Trigonal Sc6Pb2S from first principles

This crystal was derived from Sc6Sn2O (P-3m1) by replacing O by S, then replacing Sn by Pb.

We optimised the atoms and lattice with plane-wave r2SCAN in VASP, keeping the symmetry. We then ran the hybrid HSE06 (VASP) on the result. For comparison we relaxed it with PBEsol (VASP) and the machine-learned potential MACE-MPA-0.

Computing times, on virtual CPUs of a shared Intel Xeon server
Method | k-points | One run
r2SCAN (VASP) | 6×6×6 | not given
r2SCAN (GPAW) | 6×6×6 | 93 min on 8 CPUs
PBEsol (VASP) | 6×6×6 | not given
SCAN (VASP) | 6×6×6 | not given
HSE06 (VASP) | 6×6×6 | not given
MACE-MPA-0 | n/a | under 1 s on 1 CPU
One run is the wall time to compute the 9-atom cell from scratch, at fixed geometry with those k-points, plus any analysis of its bands, orbitals and charges, which differs between methods. HSE06 (VASP) takes its exact exchange from every second k-point along each axis.

The formation energy's elemental references include the S8 molecule. HSE06 tends to make a metal's bands too wide and its moments too large, so a GGA is often nearer to measurement. The density of states is a broadened average over interpolated bands, and can be 20% or more from the value at the Fermi level itself.

data_Sc6Pb2S
_symmetry_space_group_name_H-M 'P-3m1'
_symmetry_Int_Tables_number 164
_cell_length_a 6.558
_cell_length_b 6.558
_cell_length_c 5.457
_cell_angle_alpha 90
_cell_angle_beta 90
_cell_angle_gamma 120
loop_
_atom_site_label
_atom_site_fract_x
_atom_site_fract_y
_atom_site_fract_z
S1 0 0 0
Sc1 0.1767 0.3534 0.2642
Pb1 0.6667 0.3333 0.2429

At 0 K, MACE-MPA-0 finds no imaginary vibration in a supercell of 72 atoms.

Formation energy (eV/atom): r2SCAN gives −0.726, PBEsol gives −0.686, MACE-MPA-0 gives −0.629
Volume per atom (Å³): r2SCAN gives 22.58, PBEsol gives 21.76, MACE-MPA-0 gives 22.97
Bulk modulus (GPa): MACE-MPA-0 gives 66
Density of states within 0.4 eV of E_F (states/eV per atom): r2SCAN gives 1.07, HSE06 gives 0.73, PBEsol gives 1.14

It has no band gap in r2SCAN, and the states at the Fermi level are mainly Sc d. It has none in HSE06 either.